Relaxed structures: K4Li2AsP

Biaxial strain was applied to K4Li2AsP in the (001) plane. Positive strain is tensile. Indices refer to the conventional cell of the ordered crystal (Amm2). The atoms and the rest of the lattice relaxed, so that the only stress is the imposed one.

K4Li2AsP (Amm2), -3% biaxial strain in the (001) plane, relaxed in PBE (Quantum ESPRESSO):
{"group": "Amm2", "cell": {"a": 5.759, "b": 9.727, "c": 8.174}, "sites": [["As", "2a", 0, 0, 0.7402], ["K", "4d", 0, 0.1669, 0.1357], ["K", "4e", 0.5, 0.1707, 0.8709], ["Li", "4c", 0.2544, 0, 0.4944], ["P", "2b", 0.5, 0, 0.2577]]}

K4Li2AsP (Amm2), -1.5% biaxial strain in the (001) plane, relaxed in PBE (Quantum ESPRESSO):
{"group": "Amm2", "cell": {"a": 5.848, "b": 9.878, "c": 8.096}, "sites": [["As", "2a", 0, 0, 0.7405], ["K", "4d", 0, 0.1669, 0.137], ["K", "4e", 0.5, 0.1705, 0.8699], ["Li", "4c", 0.2549, 0, 0.4944], ["P", "2b", 0.5, 0, 0.2571]]}

K4Li2AsP (Amm2), +1.5% biaxial strain in the (001) plane, relaxed in PBE (Quantum ESPRESSO):
{"group": "Amm2", "cell": {"a": 6.026, "b": 10.179, "c": 7.927}, "sites": [["As", "2a", 0, 0, 0.7409], ["K", "4d", 0, 0.1663, 0.1383], ["K", "4e", 0.5, 0.1691, 0.8695], ["Li", "4c", 0.2557, 0, 0.494], ["P", "2b", 0.5, 0, 0.2555]]}

K4Li2AsP (Amm2), +3% biaxial strain in the (001) plane, relaxed in PBE (Quantum ESPRESSO):
{"group": "Amm2", "cell": {"a": 6.115, "b": 10.329, "c": 7.842}, "sites": [["As", "2a", 0, 0, 0.7408], ["K", "4d", 0, 0.1658, 0.1388], ["K", "4e", 0.5, 0.1682, 0.8696], ["Li", "4c", 0.2561, 0, 0.4938], ["P", "2b", 0.5, 0, 0.2548]]}

K4Li2AsP (Amm2), +3% biaxial strain in the (001) plane, other dimensions held, relaxed in PBE (Quantum ESPRESSO):
{"group": "Amm2", "cell": {"a": 6.115, "b": 10.329, "c": 8.011}, "sites": [["As", "2a", 0, 0, 0.7391], ["K", "4d", 0, 0.1662, 0.1387], ["K", "4e", 0.5, 0.1688, 0.8692], ["Li", "4c", 0.2559, 0, 0.4939], ["P", "2b", 0.5, 0, 0.2572]]}
